SnGe7S8 (Cm)

This crystal was modelled from SnGe7Se8 (Cm; itself made from GeSe by substitution) by replacing Se by S.

Our DFT code relaxed the cell in rVV10, with our DFT code's soft PAW datasets, plane waves to 420 eV, Gaussian smearing of 0.02 eV. That geometry also served for the hybrid PBE0@PBE (GPAW). A copy was also relaxed with r2SCAN+rVV10 (our DFT code).

Computing times, on virtual CPUs of a shared Intel Xeon (Granite Rapids) server
Method | k-points | One run
rVV10 (our DFT code) | 4×4×2 | 2.4 min on 1 CPU
r2SCAN+rVV10 (our DFT code) | 4×4×2 | 70 s on 1 CPU
PBE0@PBE (GPAW) | 2×2×1 | not given
One run is the wall time to compute the 16-atom cell from scratch, at fixed geometry with those k-points, plus any analysis of its bands, orbitals and charges, which differs between methods.

The PBE0@PBE k-mesh misses a band edge, which was reached by a step of 0.32 eV along the rVV10 bands. The formation energy's elemental references include the S8 molecule. The geometry comes from the rVV10 functional, which tends to make lattice constants too large, by up to about 3%.

Property | rVV10 | PBE0@PBE | r2SCAN+rVV10
Band gap (eV) | 1.27 | 2.49 | 1.29
Formation energy (eV/atom) | −0.456 | n/a | −0.364
Volume per atom (Å³) | 22.71 | n/a | 21.62
Harmonic-mean electron mass (m_e) | n/a | n/a | 0.287

In rVV10 the gap is indirect; the valence edge is mainly S p; the conduction edge is mainly Ge p.

The polar vibrations of monochalcogenides of Ge, Sn or Pb are sensitive to the pseudopotential, the basis and, with a narrow gap or none, the k-mesh. Under one functional, two programs can differ on them by tens of cm⁻¹, and even on whether the cell is stable, so a difference between methods needn't come from the functional. At 0 K, rVV10 finds no imaginary vibration at the zone centre.

data_SnGe7S8
_symmetry_space_group_name_H-M 'Cm'
_symmetry_Int_Tables_number 8
_cell_length_a 8.81
_cell_length_b 7.545
_cell_length_c 10.934
_cell_angle_alpha 90
_cell_angle_beta 90
_cell_angle_gamma 90
loop_
_atom_site_label
_atom_site_fract_x
_atom_site_fract_y
_atom_site_fract_z
Ge1 0.8041 0 0.8769
Ge2 0.4433 0.2495 0.1231
Ge3 0.0564 0.2489 0.6304
Ge4 0.3066 0 0.8744
Ge5 0.1975 0 0.368
S1 0.6264 0 0.1429
S2 0.1216 0.2494 0.8499
S3 0.3841 0.2417 0.3448
S4 0.3724 0 0.653
S5 0.1281 0 0.148
S6 0.8726 0 0.6538
Sn1 0.6814 0 0.3868